Computed properties of Y3ScRu6Ni2 (R3m)

Y3ScRu6Ni2 was built from Sc2Ru3Ni (R-3m) by replacing 75% of the Sc by Y in an ordered pattern.

Method
The geometry is from r2SCAN (VASP, 450 eV cutoff) under symmetry constraints. Values from PBEsol (VASP) and the machine-learned potential MACE-MPA-0 follow a separate relaxation.

Computing times, on virtual CPUs of a shared Intel Xeon server
Method | k-points | One run
r2SCAN (VASP) | 7×7×7 | not given
r2SCAN (GPAW) | 7×7×7 | 22 min on 8 CPUs
PBEsol (VASP) | 7×7×7 | not given
MACE-MPA-0 | n/a | under 1 s on 1 CPU
One run is the wall time to compute the 12-atom cell from scratch, at fixed geometry with those k-points, plus any analysis of its bands, orbitals and charges, which differs between methods.

The properties listed below are for a state with no moment on Ni. The density of states is a broadened average over interpolated bands, and can be 20% or more from the value at the Fermi level itself. The k-mesh alone can make changes of about 3% in the density of states, so its trend here is hardly resolved.

Structure
The crystal is trigonal (R3m). Its primitive cell in POSCAR format:
Y3ScRu6Ni2
1.0
2.5934 4.492 0
5.1869 0 0
-2.5934 1.4973 -8.5826
Y Sc Ni Ru
3 1 2 6
Direct
0.1872 0.6255 0.4383
0.6895 0.621 0.9315
0.3115 0.3769 0.0654
0.811 0.3779 0.5669
0.0002 0.9997 0.9995
0.4997 0.0007 0.501
0.7518 0.997 0.7458
0.248 0.0027 0.2534
0.2512 0.997 0.7458
0.7493 0.0027 0.2534
0.2512 0.4976 0.7458
0.7493 0.5013 0.2534

Properties
Method | Formation energy (eV/atom) | Volume per atom (Å³) | Bulk modulus (GPa) | Density of states within 0.4 eV of E_F (states/eV per atom)
r2SCAN | −0.377 | 16.66 | n/a | 0.79
PBEsol | −0.339 | 16.25 | n/a | 0.87
MACE-MPA-0 | −0.346 | 17.11 | 149 | n/a

It has no band gap in r2SCAN, and the states at the Fermi level are mainly Ru d.

Stability
At 0 K, MACE-MPA-0 finds no imaginary vibration in a supercell of 48 atoms. Its r2SCAN energy of mixing from Sc2Ru3Ni and Y2Ru3Ni in the R-3m structure is +6 meV/atom.